Relaxed structures: Ta3TiVC5

One point defect at a time was put into Ta3TiVC5: C vacancy (next to 5 Ta and 1 Ti); Ta vacancy (site 3 of 3). The perfect cell has 50 atoms. Its lattice was held, and the atoms relaxed.

Ta3TiVC5 (I4mm), relaxed in r2SCAN+SOC:
{"group": "I4mm", "cell": {"a": 3.106, "c": 21.895}, "sites": [["C", "2a", 0, 0, 0.0977], ["C", "2a", 0, 0, 0.3006], ["C", "2a", 0, 0, 0.4994], ["C", "2a", 0, 0, 0.7008], ["C", "2a", 0, 0, 0.9015], ["Ta", "2a", 0, 0, 0.2018], ["Ta", "2a", 0, 0, 0.4013], ["Ta", "2a", 0, 0, 0.5962], ["Ti", "2a", 0, 0, 0.8013], ["V", "2a", 0, 0, 0.9994]]}

A neutral C vacancy (next to 5 Ta and 1 Ti) in Ta3TiVC5 (I4mm), 50-atom cell, relaxed in r2SCAN:
{"group": "I4", "cell": {"a": 6.948, "c": 21.902}, "sites": [["C", "2a", 0, 0, 0.1004], ["C", "2a", 0, 0, 0.2987], ["C", "2a", 0, 0, 0.502], ["C", "2a", 0, 0, 0.6999], ["C", "8c", 0.0989, 0.7029, 0.6005], ["C", "8c", 0.0993, 0.6974, 0.3992], ["C", "8c", 0.1002, 0.7008, 0.7996], ["C", "8c", 0.1003, 0.7005, 0.198], ["C", "8c", 0.1007, 0.7012, 0.0023], ["Ta", "2a", 0, 0, 0.0082], ["Ta", "2a", 0, 0, 0.1976], ["Ta", "2a", 0, 0, 0.3975], ["Ta", "8c", 0.0996, 0.6994, 0.6999], ["Ta", "8c", 0.1004, 0.6996, 0.5026], ["Ta", "8c", 0.1071, 0.6907, 0.8984], ["Ti", "2a", 0, 0, 0.795], ["Ti", "8c", 0.1019, 0.6995, 0.299], ["V", "2a", 0, 0, 0.6038], ["V", "8c", 0.1274, 0.69, 0.0998]]}

A neutral C vacancy (next to 5 Ta and 1 Ti) in Ta3TiVC5 (I4mm), 50-atom cell, relaxed in PBEsol:
{"group": "I4", "cell": {"a": 6.909, "c": 21.764}, "sites": [["C", "2a", 0, 0, 0.1003], ["C", "2a", 0, 0, 0.2988], ["C", "2a", 0, 0, 0.5027], ["C", "2a", 0, 0, 0.6995], ["C", "8c", 0.099, 0.6974, 0.3991], ["C", "8c", 0.0999, 0.7012, 0.7996], ["C", "8c", 0.1002, 0.7003, 0.1982], ["C", "8c", 0.1004, 0.7015, 0.6004], ["C", "8c", 0.1007, 0.701, 0.0025], ["Ta", "2a", 0, 0, 0.0073], ["Ta", "2a", 0, 0, 0.1983], ["Ta", "2a", 0, 0, 0.3982], ["Ta", "8c", 0.1003, 0.6992, 0.6997], ["Ta", "8c", 0.101, 0.699, 0.5024], ["Ta", "8c", 0.1065, 0.6916, 0.8988], ["Ti", "2a", 0, 0, 0.7951], ["Ti", "8c", 0.1018, 0.6993, 0.299], ["V", "2a", 0, 0, 0.6024], ["V", "8c", 0.1187, 0.6907, 0.0998]]}

A neutral C vacancy (next to 5 Ta and 1 Ti) in Ta3TiVC5 (I4mm), 50-atom cell, relaxed in r2SCAN+SOC:
{"group": "I4", "cell": {"a": 6.945, "c": 21.895}, "sites": [["C", "2a", 0, 0, 0.1004], ["C", "2a", 0, 0, 0.2987], ["C", "2a", 0, 0, 0.5019], ["C", "2a", 0, 0, 0.6999], ["C", "8c", 0.0988, 0.7029, 0.6005], ["C", "8c", 0.0993, 0.6974, 0.3992], ["C", "8c", 0.1002, 0.7008, 0.7996], ["C", "8c", 0.1003, 0.7005, 0.198], ["C", "8c", 0.1007, 0.7013, 0.0023], ["Ta", "2a", 0, 0, 0.0082], ["Ta", "2a", 0, 0, 0.1976], ["Ta", "2a", 0, 0, 0.3974], ["Ta", "8c", 0.0996, 0.6994, 0.6999], ["Ta", "8c", 0.1003, 0.6997, 0.5026], ["Ta", "8c", 0.107, 0.6908, 0.8984], ["Ti", "2a", 0, 0, 0.795], ["Ti", "8c", 0.1018, 0.6995, 0.299], ["V", "2a", 0, 0, 0.604], ["V", "8c", 0.1274, 0.6901, 0.0998]]}

A neutral Ta vacancy (site 3 of 3) in Ta3TiVC5 (I4mm), 50-atom cell, relaxed in r2SCAN:
{"group": "I4", "cell": {"a": 6.948, "c": 21.902}, "sites": [["C", "2a", 0, 0, 0.0986], ["C", "2a", 0, 0, 0.3004], ["C", "2a", 0, 0, 0.5029], ["C", "2a", 0, 0, 0.6976], ["C", "2a", 0, 0, 0.8966], ["C", "8c", 0.0992, 0.7003, 0.7996], ["C", "8c", 0.0992, 0.694, 0.0027], ["C", "8c", 0.0996, 0.7003, 0.1982], ["C", "8c", 0.1, 0.7006, 0.3997], ["C", "8c", 0.1062, 0.7026, 0.6], ["Ta", "2a", 0, 0, 0.2021], ["Ta", "2a", 0, 0, 0.3997], ["Ta", "8c", 0.0961, 0.7044, 0.9015], ["Ta", "8c", 0.1019, 0.6988, 0.6971], ["Ta", "8c", 0.1177, 0.6984, 0.504], ["Ti", "2a", 0, 0, 0.7973], ["Ti", "8c", 0.1013, 0.6982, 0.3], ["V", "2a", 0, 0, 0.6], ["V", "8c", 0.0856, 0.7208, 0.0975]]}

A neutral Ta vacancy (site 3 of 3) in Ta3TiVC5 (I4mm), 50-atom cell, relaxed in PBEsol:
{"group": "I4", "cell": {"a": 6.909, "c": 21.764}, "sites": [["C", "2a", 0, 0, 0.0979], ["C", "2a", 0, 0, 0.3002], ["C", "2a", 0, 0, 0.5031], ["C", "2a", 0, 0, 0.6978], ["C", "2a", 0, 0, 0.897], ["C", "8c", 0.0988, 0.6965, 0.0029], ["C", "8c", 0.0994, 0.7003, 0.7996], ["C", "8c", 0.0997, 0.7004, 0.1982], ["C", "8c", 0.0997, 0.7004, 0.3996], ["C", "8c", 0.1045, 0.7018, 0.6001], ["Ta", "2a", 0, 0, 0.2014], ["Ta", "2a", 0, 0, 0.3997], ["Ta", "8c", 0.0968, 0.704, 0.9012], ["Ta", "8c", 0.101, 0.6989, 0.6977], ["Ta", "8c", 0.1149, 0.6988, 0.5035], ["Ti", "2a", 0, 0, 0.7974], ["Ti", "8c", 0.1009, 0.6986, 0.2998], ["V", "2a", 0, 0, 0.6002], ["V", "8c", 0.0875, 0.7184, 0.0978]]}

A neutral Ta vacancy (site 3 of 3) in Ta3TiVC5 (I4mm), 50-atom cell, relaxed in r2SCAN+SOC:
{"group": "I4", "cell": {"a": 6.945, "c": 21.895}, "sites": [["C", "2a", 0, 0, 0.0986], ["C", "2a", 0, 0, 0.3004], ["C", "2a", 0, 0, 0.5029], ["C", "2a", 0, 0, 0.6977], ["C", "2a", 0, 0, 0.8966], ["C", "8c", 0.0992, 0.7003, 0.7996], ["C", "8c", 0.0992, 0.694, 0.0026], ["C", "8c", 0.0996, 0.7003, 0.1982], ["C", "8c", 0.1, 0.7006, 0.3997], ["C", "8c", 0.1062, 0.7026, 0.6], ["Ta", "2a", 0, 0, 0.202], ["Ta", "2a", 0, 0, 0.3997], ["Ta", "8c", 0.0961, 0.7045, 0.9015], ["Ta", "8c", 0.1019, 0.6989, 0.6971], ["Ta", "8c", 0.1177, 0.6984, 0.504], ["Ti", "2a", 0, 0, 0.7973], ["Ti", "8c", 0.1013, 0.6982, 0.3], ["V", "2a", 0, 0, 0.6], ["V", "8c", 0.0857, 0.7207, 0.0976]]}
